Relaxed structures: MgHgTe2

One point defect at a time was put into MgHgTe2: Mg vacancy; Te vacancy; Hg vacancy. The perfect cell has 32 atoms. Its lattice was held, and the atoms relaxed.

MgHgTe2 (P-4m2), relaxed in r2SCAN+SOC (our DFT code):
{"group": "P-4m2", "cell": {"a": 4.624, "c": 6.442}, "sites": [["Hg", "1c", 0.5, 0.5, 0.5], ["Mg", "1a", 0, 0, 0], ["Te", "2g", 0, 0.5, 0.2441]]}

MgHgTe2 (P-4m2), relaxed in PBEsol+D3 (SIESTA):
{"group": "P-4m2", "cell": {"a": 4.6, "c": 6.362}, "sites": [["Hg", "1c", 0.5, 0.5, 0.5], ["Mg", "1a", 0, 0, 0], ["Te", "2g", 0, 0.5, 0.2439]]}

A neutral Mg vacancy in MgHgTe2 (P-4m2), 32-atom cell, relaxed in r2SCAN (our DFT code):
{"group": "I-42m", "cell": {"a": 13.101, "c": 12.908}, "sites": [["Hg", "16j", 0.0074, 0.2436, 0.7561], ["Mg", "2b", 0, 0, 0.5], ["Mg", "4c", 0, 0.5, 0], ["Mg", "8i", 0.2476, 0.2476, 0.9973], ["Te", "8i", 0.1148, 0.1148, 0.8906], ["Te", "8i", 0.1253, 0.1253, 0.3759], ["Te", "16j", 0.1253, 0.374, 0.1234]]}

A neutral Mg vacancy in MgHgTe2 (P-4m2), 32-atom cell, relaxed in PBEsol (our DFT code):
{"group": "I-42m", "cell": {"a": 13.011, "c": 12.815}, "sites": [["Hg", "16j", 0.0068, 0.243, 0.7574], ["Mg", "2b", 0, 0, 0.5], ["Mg", "4c", 0, 0.5, 0], ["Mg", "8i", 0.2461, 0.2461, 0.9964], ["Te", "8i", 0.1109, 0.1109, 0.8926], ["Te", "8i", 0.1257, 0.1257, 0.3748], ["Te", "16j", 0.1258, 0.3739, 0.6251]]}

A neutral Mg vacancy in MgHgTe2 (P-4m2), 32-atom cell, relaxed in r2SCAN+SOC (our DFT code):
{"group": "I-42m", "cell": {"a": 13.079, "c": 12.883}, "sites": [["Hg", "16j", 0.0074, 0.2439, 0.7559], ["Mg", "2b", 0, 0, 0.5], ["Mg", "4c", 0, 0.5, 0], ["Mg", "8i", 0.2472, 0.2472, 0.9968], ["Te", "8i", 0.1144, 0.1144, 0.8898], ["Te", "8i", 0.1254, 0.1254, 0.3754], ["Te", "16j", 0.1253, 0.3739, 0.1239]]}

A neutral Mg vacancy in MgHgTe2 (P-4m2), 32-atom cell, relaxed in PBEsol+D3 (SIESTA):
{"group": "I-42m", "cell": {"a": 13.012, "c": 12.724}, "sites": [["Hg", "16j", 0.0078, 0.2421, 0.7583], ["Mg", "2b", 0, 0, 0.5], ["Mg", "4c", 0, 0.5, 0], ["Mg", "8i", 0.2445, 0.2445, 0.9941], ["Te", "8i", 0.1071, 0.1071, 0.8973], ["Te", "8i", 0.1259, 0.1259, 0.375], ["Te", "16j", 0.1262, 0.3732, 0.6249]]}

A neutral Te vacancy in MgHgTe2 (P-4m2), 32-atom cell, relaxed in r2SCAN (our DFT code):
{"group": "Fmm2", "cell": {"a": 18.527, "b": 18.527, "c": 12.908}, "sites": [["Hg", "8d", 0.0749, 0, 0.8848], ["Hg", "8d", 0.1331, 0, 0.3891], ["Hg", "16e", 0.1313, 0.2445, 0.8677], ["Mg", "8c", 0, 0.1289, 0.619], ["Mg", "8c", 0, 0.1503, 0.1503], ["Mg", "16e", 0.2492, 0.1199, 0.621], ["Te", "4a", 0, 0, 0.5026], ["Te", "8b", 0.25, 0.25, 0.0063], ["Te", "8c", 0, 0.2483, 0.9923], ["Te", "8d", 0.2317, 0, 0.9928], ["Te", "16e", 0.1234, 0.1202, 0.7433], ["Te", "16e", 0.1278, 0.1233, 0.2495]]}

A neutral Te vacancy in MgHgTe2 (P-4m2), 32-atom cell, relaxed in PBEsol (our DFT code):
{"group": "Fmm2", "cell": {"a": 18.401, "b": 18.401, "c": 12.815}, "sites": [["Hg", "8d", 0.0756, 0, 0.8865], ["Hg", "8d", 0.1327, 0, 0.3876], ["Hg", "16e", 0.1307, 0.2451, 0.8679], ["Mg", "8c", 0, 0.129, 0.6203], ["Mg", "8c", 0, 0.1479, 0.1473], ["Mg", "16e", 0.2485, 0.1194, 0.6205], ["Te", "4a", 0, 0, 0.5023], ["Te", "8b", 0.25, 0.25, 0.0054], ["Te", "8c", 0, 0.2488, 0.9909], ["Te", "8d", 0.2307, 0, 0.9901], ["Te", "16e", 0.1233, 0.1194, 0.7461], ["Te", "16e", 0.1283, 0.1234, 0.2503]]}

A neutral Te vacancy in MgHgTe2 (P-4m2), 32-atom cell, relaxed in r2SCAN+SOC (our DFT code):
{"group": "Fmm2", "cell": {"a": 18.496, "b": 18.496, "c": 12.883}, "sites": [["Hg", "8d", 0.0746, 0, 0.8842], ["Hg", "8d", 0.1331, 0, 0.3888], ["Hg", "16e", 0.131, 0.2448, 0.8679], ["Mg", "8c", 0, 0.1287, 0.6193], ["Mg", "8c", 0, 0.1494, 0.1495], ["Mg", "16e", 0.2491, 0.1199, 0.6209], ["Te", "4a", 0, 0, 0.5021], ["Te", "8b", 0.25, 0.25, 0.0056], ["Te", "8c", 0, 0.2484, 0.9921], ["Te", "8d", 0.2316, 0, 0.9922], ["Te", "16e", 0.1234, 0.1202, 0.7442], ["Te", "16e", 0.1278, 0.1233, 0.2499]]}

A neutral Te vacancy in MgHgTe2 (P-4m2), 32-atom cell, relaxed in PBEsol+D3 (SIESTA):
{"group": "Fmm2", "cell": {"a": 18.401, "b": 18.401, "c": 12.724}, "sites": [["Hg", "8d", 0.0766, 0, 0.9086], ["Hg", "8d", 0.1319, 0, 0.3826], ["Hg", "16e", 0.1284, 0.246, 0.8648], ["Mg", "8c", 0, 0.1284, 0.626], ["Mg", "8c", 0, 0.1286, 0.1197], ["Mg", "16e", 0.2469, 0.1203, 0.6234], ["Te", "4a", 0, 0, 0.5028], ["Te", "8b", 0.25, 0.25, 0.0037], ["Te", "8c", 0, 0.2499, 0.9927], ["Te", "8d", 0.2318, 0, 0.9928], ["Te", "16e", 0.1224, 0.1143, 0.7534], ["Te", "16e", 0.1251, 0.1229, 0.2441]]}

A neutral Hg vacancy in MgHgTe2 (P-4m2), 32-atom cell, relaxed in r2SCAN (our DFT code):
{"group": "I-42m", "cell": {"a": 13.101, "c": 12.908}, "sites": [["Hg", "2a", 0, 0, 0], ["Hg", "4c", 0, 0.5, 0], ["Hg", "8i", 0.2427, 0.2427, 0.4909], ["Mg", "16j", 0.0032, 0.247, 0.2532], ["Te", "8i", 0.1137, 0.1137, 0.3803], ["Te", "8i", 0.1259, 0.1259, 0.8718], ["Te", "16j", 0.1262, 0.3734, 0.6276]]}

A neutral Hg vacancy in MgHgTe2 (P-4m2), 32-atom cell, relaxed in PBEsol (our DFT code):
{"group": "I-42m", "cell": {"a": 13.011, "c": 12.815}, "sites": [["Hg", "2a", 0, 0, 0], ["Hg", "4c", 0, 0.5, 0], ["Hg", "8i", 0.2426, 0.2426, 0.4905], ["Mg", "16j", 0.0044, 0.2459, 0.2546], ["Te", "8i", 0.1105, 0.1105, 0.3858], ["Te", "8i", 0.1261, 0.1261, 0.8724], ["Te", "16j", 0.1263, 0.3732, 0.6266]]}

A neutral Hg vacancy in MgHgTe2 (P-4m2), 32-atom cell, relaxed in r2SCAN+SOC (our DFT code):
{"group": "I-42m", "cell": {"a": 13.079, "c": 12.883}, "sites": [["Hg", "2a", 0, 0, 0], ["Hg", "4c", 0, 0.5, 0], ["Hg", "8i", 0.2433, 0.2433, 0.4913], ["Mg", "16j", 0.0038, 0.2469, 0.2534], ["Te", "8i", 0.1139, 0.1139, 0.3811], ["Te", "8i", 0.1259, 0.1259, 0.8721], ["Te", "16j", 0.126, 0.3734, 0.6271]]}

A neutral Hg vacancy in MgHgTe2 (P-4m2), 32-atom cell, relaxed in PBEsol+D3 (SIESTA):
{"group": "I-42m", "cell": {"a": 13.012, "c": 12.724}, "sites": [["Hg", "2a", 0, 0, 0], ["Hg", "4c", 0, 0.5, 0], ["Hg", "8i", 0.2412, 0.2412, 0.4891], ["Mg", "16j", 0.0051, 0.245, 0.2566], ["Te", "8i", 0.1059, 0.1059, 0.3894], ["Te", "8i", 0.1267, 0.1267, 0.8714], ["Te", "16j", 0.1268, 0.3728, 0.1274]]}
